Cubic Cd4Se3O from first principles

Cd4Se3O was built from CdSe (F-43m) by replacing 25% of the Se by O in an ordered pattern.

VASP relaxed the cell in r2SCAN, with PBE PAW potentials (O, Se, Cd), a 520 eV cutoff, Gaussian smearing of 0.02 eV. That geometry also served for the hybrid HSE06 (VASP). A copy was also relaxed with PBEsol (VASP) and the machine-learned potential PET-OMat-S.

Computing times, on virtual CPUs of a shared Intel Xeon server
Method | k-points | One run
r2SCAN (VASP) | 5×5×5 | 2.6 min on 1 CPU
PBEsol (VASP) | 5×5×5 | 53 s on 1 CPU
LAK (VASP) | 5×5×5 | 3.5 min on 1 CPU
HSE06 (VASP) | 3×3×3 | 5.2 min on 2 CPUs
M06-SX (VASP) | 3×3×3 | 4.5 min on 2 CPUs
PET-OMat-S | n/a | under 1 s on 1 CPU
One run is the wall time to compute the 8-atom cell from scratch, at fixed geometry with those k-points, plus any analysis of its bands, orbitals and charges, which differs between methods.

The crystal is cubic (P-43m). Its primitive cell in fractional coordinates:
a, b, c = 5.867, 5.867, 5.867 Å; α, β, γ = 90°, 90°, 90°
O 0.25 0.25 0.25
Se 0.25 0.75 0.75
Se 0.75 0.25 0.75
Se 0.75 0.75 0.25
Cd 0.0276 0.0276 0.0276
Cd 0.0276 0.4724 0.4724
Cd 0.4724 0.0276 0.4724
Cd 0.4724 0.4724 0.0276

Cd has 1 O at 2.26 and 3 Se at 2.65 Å.

Property | r2SCAN | HSE06 | PBEsol | PET-OMat-S
Band gap (eV) | 0.26 | 0.80 | 0.00 | n/a
Formation energy (eV/atom) | −0.792 | n/a | −0.613 | n/a
Volume per atom (Å³) | 25.25 | n/a | 24.74 | 26.12
Bulk modulus (GPa) | n/a | n/a | 61 | 52
Shear modulus (GPa) | n/a | n/a | 13 | 14
Debye temperature from elasticity (K) | n/a | n/a | 175 | 177

The r2SCAN gap is so narrow that the bands may be crossed or inverted. AK13 in the program VASP disagrees on the band gap, giving 1.30 eV. Local-orbital vdW-DF-cx in the program SIESTA disagrees on the Debye temperature from elasticity, giving 119 K.

At 0 K, r2SCAN finds no imaginary vibration at the zone centre. Its r2SCAN energy of mixing from CdSe and CdO in the F-43m structure is +65 meV/atom.